Computed properties of FeCoPtMn5 (Pmm2)

This crystal was modelled from FeCoPtNi5 (Pmm2; itself made from Ni3Fe by substitution) by replacing Ni by Mn.

Method
PBEsol: plane-wave DFT (our DFT code), gave the structure
PET-OMat-S: machine-learned potential, relaxed for itself
r2SCAN: meta-GGA DFT (VASP), at the PBEsol geometry

Computing times, on virtual CPUs of a shared AMD EPYC server
Method | k-points | One run
PBEsol (our DFT code) | 10×10×5 | 2.8 min on 1 CPU
r2SCAN (VASP) | 10×10×5 | not given
PET-OMat-S | n/a | under 1 s on 1 CPU
PBEsol+DMFT (w2dynamics) | 10×10×6 | not given
One run is the wall time to compute the 8-atom cell from scratch, at fixed geometry with those k-points, plus any analysis of its bands, orbitals and charges, which differs between methods. DMFT's k-points and times are for primitive cells, which can have fewer atoms, and one run covers its bands and all the iterations of its loop.

The formation energy's elemental references include antiferromagnetic fcc Mn. The density of states is a broadened average over interpolated bands, and can be 20% or more from the value at the Fermi level itself. The spins were started parallel, and another order may lie lower.

Structure
The crystal is orthorhombic (Pmm2). Its primitive cell in fractional coordinates:
a, b, c = 3.571, 3.565, 7.091 Å; α, β, γ = 90°, 90°, 90°
Fe 0 0 0.4983
Co 0.5 0 0.2618
Mn 0.5 0.5 0.9989
Mn 0 0.5 0.266
Mn 0.5 0.5 0.5001
Mn 0.5 0 0.7369
Mn 0 0.5 0.7374
Pt 0 0 0.0006

Stability
At 0 K, PET-OMat-S finds no imaginary vibration in a supercell of 32 atoms.

Properties
Property | Method and value
Formation energy (eV/atom) | PET-OMat-S gives −0.073
Spin moment per atom (μB) | r2SCAN gives 2.42
Volume per atom (Å³) | PET-OMat-S gives 11.92
Bulk modulus (GPa) | PET-OMat-S gives 79
Density of states at E_F (states/eV per atom) | r2SCAN gives 0.99

The hybrid HSE06 in our DFT code has no result, as its electronic state failed the program's own checks. The hybrid HSEsol in our DFT code has no result, as its electronic state failed the program's own checks. Dynamical mean-field theory (PBEsol+DMFT in w2dynamics; U = 7.3 eV and J = 0.88 eV on Co d; U = 6.6 eV and J = 0.82 eV on Fe d; U = 6 eV and J = 0.76 eV on Mn d) describes the paramagnet at 600 K. Such results depend on U and J. The paramagnet is a metal whose carriers scatter off the localised d electrons of Mn, so no mass enhancement is given. It has unscreened d moments of up to 2.3 μB.